Relaxed structures: NpCuSe2

In NpCuSe2, every Se atom was replaced by S or Te. Each began in the structure of NpCuSe2, and the atoms and the lattice relaxed within its symmetry.

NpCuSe2 (P21/c), spin-polarized, relaxed in PBEsol (VASP):
{"group": "P2_1/c", "cell": {"a": 6.409, "b": 7.234, "c": 6.953, "beta": 96.97}, "sites": [["Cu", "4e", 0.0558, 0.1646, 0.5387], ["Np", "4e", 0.3083, 0.5494, 0.7023], ["Se", "4e", 0.1098, 0.604, 0.2878], ["Se", "4e", 0.4134, 0.2271, 0.4977]]}

NpCuSe2 (P21/c), spin-polarized, relaxed in LDA (our DFT code):
{"group": "P2_1/c", "cell": {"a": 6.364, "b": 7.157, "c": 6.896, "beta": 97.06}, "sites": [["Cu", "4e", 0.0557, 0.1633, 0.5391], ["Np", "4e", 0.3073, 0.5507, 0.6999], ["Se", "4e", 0.1083, 0.6044, 0.2877], ["Se", "4e", 0.4119, 0.2258, 0.4981]]}

NpCuS2 (P21/c), spin-polarized, relaxed in LDA (our DFT code):
{"group": "P2_1/c", "cell": {"a": 6.185, "b": 6.827, "c": 6.56, "beta": 98.95}, "sites": [["Cu", "4e", 0.0712, 0.1628, 0.5458], ["Np", "4e", 0.3085, 0.5553, 0.6996], ["S", "4e", 0.0947, 0.61, 0.2876], ["S", "4e", 0.4129, 0.2312, 0.4958]]}

NpCuTe2 (P21/c), spin-polarized, relaxed in LDA (our DFT code):
{"group": "P2_1/c", "cell": {"a": 6.474, "b": 7.725, "c": 7.435, "beta": 94.85}, "sites": [["Cu", "4e", 0.0234, 0.1583, 0.5433], ["Np", "4e", 0.3141, 0.5461, 0.6878], ["Te", "4e", 0.1318, 0.5971, 0.2814], ["Te", "4e", 0.4024, 0.2095, 0.5016]]}
